Relaxed structures: PuSb

In PuSb, a fraction x of the Sb atoms was replaced by P. Every composition used one cell of 8 atoms with 4 of these sites, and the atoms and the lattice relaxed.

Pu4Sb3P (Pm-3m), spin-polarized, relaxed in r2SCAN (VASP):
{"group": "Pm-3m", "cell": {"a": 6.175}, "sites": [["P", "1b", 0.5, 0.5, 0.5], ["Pu", "1a", 0, 0, 0], ["Pu", "3c", 0, 0.5, 0.5], ["Sb", "3d", 0, 0, 0.5]]}

Pu2SbP (P4/mmm), spin-polarized, relaxed in PBEsol (our DFT code):
{"group": "P4/mmm", "cell": {"a": 4.17, "c": 5.902}, "sites": [["P", "1b", 0, 0, 0.5], ["Pu", "1a", 0, 0, 0], ["Pu", "1d", 0.5, 0.5, 0.5], ["Sb", "1c", 0.5, 0.5, 0]]}

Pu2SbP (P4/mmm), spin-polarized, relaxed in r2SCAN (VASP):
{"group": "P4/mmm", "cell": {"a": 4.263, "c": 6.045}, "sites": [["P", "1b", 0, 0, 0.5], ["Pu", "1a", 0, 0, 0], ["Pu", "1d", 0.5, 0.5, 0.5], ["Sb", "1c", 0.5, 0.5, 0]]}

Pu4SbP3 (Pm-3m), spin-polarized, relaxed in r2SCAN (VASP):
{"group": "Pm-3m", "cell": {"a": 5.865}, "sites": [["P", "3c", 0, 0.5, 0.5], ["Pu", "1b", 0.5, 0.5, 0.5], ["Pu", "3d", 0, 0, 0.5], ["Sb", "1a", 0, 0, 0]]}

PuP (Fm-3m), spin-polarized, relaxed in r2SCAN (VASP):
{"group": "Fm-3m", "cell": {"a": 5.701}, "sites": [["P", "4b", 0, 0, 0.5], ["Pu", "4a", 0, 0, 0]]}
